Crystal record: Sc2GaAlN4 (Pmm2)

This crystal was built from In2GaAlN4 (Pmm2; itself made from AlN by substitution) by replacing In by Sc.

PBE: plane-wave DFT (Quantum ESPRESSO), gave the structure
HSE06: hybrid DFT (VASP), at the PBE geometry
PET-MAD-S 1.6: machine-learned potential, relaxed for itself
mBJ: DFT with a model potential (VASP), at the PBE geometry

Computing times, on virtual CPUs of a shared server
Method | k-points | One run
PBE (Quantum ESPRESSO) | 7×5×4 | 2.3 min on 4 CPUs
mBJ (VASP) | 7×5×4 | not given
HSE06 (VASP) | 4×3×2 | not given
PET-MAD-S 1.6 | n/a | under 1 s on 1 CPU
One run is the wall time to compute the 8-atom cell from scratch, at fixed geometry with those k-points, plus any analysis of its bands, orbitals and charges, which differs between methods.

A machine-learned potential finds that this structure, once disturbed, distorts and gains at least 32 meV per atom.

data_Sc2GaAlN4
_symmetry_space_group_name_H-M 'Pmm2'
_symmetry_Int_Tables_number 25
_cell_length_a 3.473
_cell_length_b 4.465
_cell_length_c 6.227
_cell_angle_alpha 90
_cell_angle_beta 90
_cell_angle_gamma 90
loop_
_atom_site_label
_atom_site_fract_x
_atom_site_fract_y
_atom_site_fract_z
N1 0 0.5 0.6569
N2 0.5 0 0.8502
N3 0.5 0.5 0.1836
N4 0 0 0.309
Al1 0.5 0 0.1643
Ga1 0 0.5 0.3359
Sc1 0 0 0.6524
Sc2 0.5 0.5 0.8477

Sc has 5 N at 2.09 to 2.23 Å; Al has 5 N at 1.96 to 2.24 Å; Ga has 5 N at 1.98 to 2.24 Å.

Property | Method and value
Band gap (eV) | PBE gives 1.42, HSE06 gives 2.53, mBJ gives 2.33
Formation energy (eV/atom) | PBE gives −1.229, PET-MAD-S 1.6 gives −1.482
Volume per atom (Å³) | PBE gives 12.07, PET-MAD-S 1.6 gives 11.81
Harmonic-mean electron mass (m_e) | mBJ gives 0.935
Harmonic-mean hole mass (m_e) | mBJ gives 0.57

In PBE the gap is indirect; the valence edge is mainly N p; the conduction edge is mainly Sc d.

At 0 K, PET-MAD-S 1.6 finds it unstable, with imaginary vibration at the zone centre (down to 214i cm⁻¹).